Relaxed structures: KCrS2O8

In KCrS2O8, every K atom was replaced by Rb or Cs. Each began in the structure of KCrS2O8, and the atoms and the lattice relaxed within its symmetry.

KCrS2O8 (P-3), spin-polarized, relaxed in r2SCAN (VASP):
{"group": "P-3", "cell": {"a": 4.766, "c": 7.967}, "sites": [["Cr", "1b", 0, 0, 0.5], ["K", "1a", 0, 0, 0], ["O", "2d", "1/3", "2/3", 0.1073], ["O", "6g", 0.0604, 0.3563, 0.3511], ["S", "2d", "1/3", "2/3", 0.2886]]}

KCrS2O8 (P-3), spin-polarized, relaxed in OFR2 (VASP):
{"group": "P-3", "cell": {"a": 4.739, "c": 7.888}, "sites": [["Cr", "1b", 0, 0, 0.5], ["K", "1a", 0, 0, 0], ["O", "2d", "1/3", "2/3", 0.1016], ["O", "6g", 0.0515, 0.3532, 0.3498], ["S", "2d", "1/3", "2/3", 0.2866]]}

KCrS2O8 (P-3), spin-polarized, relaxed in PBEsol+U (SIESTA):
{"group": "P-3", "cell": {"a": 4.711, "c": 7.893}, "sites": [["Cr", "1b", 0, 0, 0.5], ["K", "1a", 0, 0, 0], ["O", "2d", "1/3", "2/3", 0.0979], ["O", "6g", 0.0425, 0.353, 0.3479], ["S", "2d", "1/3", "2/3", 0.2844]]}

RbCrS2O8 (P-3), spin-polarized, relaxed in OFR2 (VASP):
{"group": "P-3", "cell": {"a": 4.768, "c": 8.243}, "sites": [["Cr", "1b", 0, 0, 0.5], ["O", "2d", "1/3", "2/3", 0.1201], ["O", "6g", 0.0544, 0.3541, 0.3574], ["Rb", "1a", 0, 0, 0], ["S", "2d", "1/3", "2/3", 0.2973]]}

CsCrS2O8 (P-3), spin-polarized, relaxed in r2SCAN (VASP):
{"group": "P-3", "cell": {"a": 4.832, "c": 8.855}, "sites": [["Cr", "1b", 0, 0, 0.5], ["Cs", "1a", 0, 0, 0], ["O", "2d", "1/3", "2/3", 0.1493], ["O", "6g", 0.0672, 0.3581, 0.3683], ["S", "2d", "1/3", "2/3", 0.3128]]}

CsCrS2O8 (P-3), spin-polarized, relaxed in OFR2 (VASP):
{"group": "P-3", "cell": {"a": 4.804, "c": 8.725}, "sites": [["Cr", "1b", 0, 0, 0.5], ["Cs", "1a", 0, 0, 0], ["O", "2d", "1/3", "2/3", 0.1425], ["O", "6g", 0.0582, 0.355, 0.3664], ["S", "2d", "1/3", "2/3", 0.3101]]}

CsCrS2O8 (P-3), spin-polarized, relaxed in PBEsol+U (SIESTA):
{"group": "P-3", "cell": {"a": 4.775, "c": 8.658}, "sites": [["Cr", "1b", 0, 0, 0.5], ["Cs", "1a", 0, 0, 0], ["O", "2d", "1/3", "2/3", 0.1363], ["O", "6g", 0.0485, 0.3549, 0.3637], ["S", "2d", "1/3", "2/3", 0.3068]]}

RbCrS2O8 (P-3), held on the lattice of KCrS2O8, spin-polarized, relaxed in PBEsol (VASP):
{"group": "P-3", "cell": {"a": 4.765, "c": 8.053}, "sites": [["Cr", "1b", 0, 0, 0.5], ["O", "2d", "1/3", "2/3", 0.1131], ["O", "6g", 0.058, 0.3542, 0.3551], ["Rb", "1a", 0, 0, 0], ["S", "2d", "1/3", "2/3", 0.2936]]}

RbCrS2O8 (P-3), held on the lattice of KCrS2O8, spin-polarized, relaxed in r2SCAN (VASP):
{"group": "P-3", "cell": {"a": 4.766, "c": 7.966}, "sites": [["Cr", "1b", 0, 0, 0.5], ["O", "2d", "1/3", "2/3", 0.1097], ["O", "6g", 0.0594, 0.3571, 0.3529], ["Rb", "1a", 0, 0, 0], ["S", "2d", "1/3", "2/3", 0.2906]]}

RbCrS2O8 (P-3), held on the lattice of KCrS2O8, spin-polarized, relaxed in OFR2 (VASP):
{"group": "P-3", "cell": {"a": 4.739, "c": 7.889}, "sites": [["Cr", "1b", 0, 0, 0.5], ["O", "2d", "1/3", "2/3", 0.1043], ["O", "6g", 0.0503, 0.3542, 0.3518], ["Rb", "1a", 0, 0, 0], ["S", "2d", "1/3", "2/3", 0.2888]]}
